Relaxed structures: Rb

In pure Rb, a fraction x of the Rb atoms was replaced by W. Every composition used one cell of 4 atoms, and the atoms and the lattice relaxed.

Rb (Im-3m), relaxed in PW91 (SIESTA):
{"group": "Im-3m", "cell": {"a": 5.291}, "sites": [["Rb", "2a", 0, 0, 0]]}

Rb3W (Fm-3m), unstable to distortion according to a learned potential, relaxed in PBEsol (Quantum ESPRESSO):
{"group": "Fm-3m", "cell": {"a": 8.641}, "sites": [["Rb", "4b", 0, 0, 0.5], ["Rb", "8c", 0.25, 0.25, 0.25], ["W", "4a", 0, 0, 0]]}

Rb3W (Fm-3m), unstable to distortion according to a learned potential, relaxed in PBE (VASP):
{"group": "Fm-3m", "cell": {"a": 8.985}, "sites": [["Rb", "4b", 0, 0, 0.5], ["Rb", "8c", 0.25, 0.25, 0.25], ["W", "4a", 0, 0, 0]]}

Rb3W (Fm-3m), unstable to distortion according to a learned potential, relaxed in PW91 (SIESTA):
{"group": "Fm-3m", "cell": {"a": 8.91}, "sites": [["Rb", "4b", 0, 0, 0.5], ["Rb", "8c", 0.25, 0.25, 0.25], ["W", "4a", 0, 0, 0]]}

RbW (Pm-3m), relaxed in PBEsol (Quantum ESPRESSO):
{"group": "Pm-3m", "cell": {"a": 3.611}, "sites": [["Rb", "1a", 0, 0, 0], ["W", "1b", 0.5, 0.5, 0.5]]}

RbW (Pm-3m), relaxed in PBE (VASP):
{"group": "Pm-3m", "cell": {"a": 3.761}, "sites": [["Rb", "1a", 0, 0, 0], ["W", "1b", 0.5, 0.5, 0.5]]}

RbW (Pm-3m), relaxed in PW91 (SIESTA):
{"group": "Pm-3m", "cell": {"a": 3.811}, "sites": [["Rb", "1a", 0, 0, 0], ["W", "1b", 0.5, 0.5, 0.5]]}

RbW3 (Fm-3m), unstable to distortion according to a learned potential, relaxed in PBEsol (Quantum ESPRESSO):
{"group": "Fm-3m", "cell": {"a": 6.576}, "sites": [["Rb", "4b", 0, 0, 0.5], ["W", "4a", 0, 0, 0], ["W", "8c", 0.25, 0.25, 0.25]]}

RbW3 (Fm-3m), unstable to distortion according to a learned potential, relaxed in PBE (VASP):
{"group": "Fm-3m", "cell": {"a": 6.658}, "sites": [["Rb", "4b", 0, 0, 0.5], ["W", "4a", 0, 0, 0], ["W", "8c", 0.25, 0.25, 0.25]]}

RbW3 (Fm-3m), unstable to distortion according to a learned potential, relaxed in PW91 (SIESTA):
{"group": "Fm-3m", "cell": {"a": 6.685}, "sites": [["Rb", "4b", 0, 0, 0.5], ["W", "4a", 0, 0, 0], ["W", "8c", 0.25, 0.25, 0.25]]}

W (Im-3m), relaxed in PBE (VASP):
{"group": "Im-3m", "cell": {"a": 3.172}, "sites": [["W", "2a", 0, 0, 0]]}
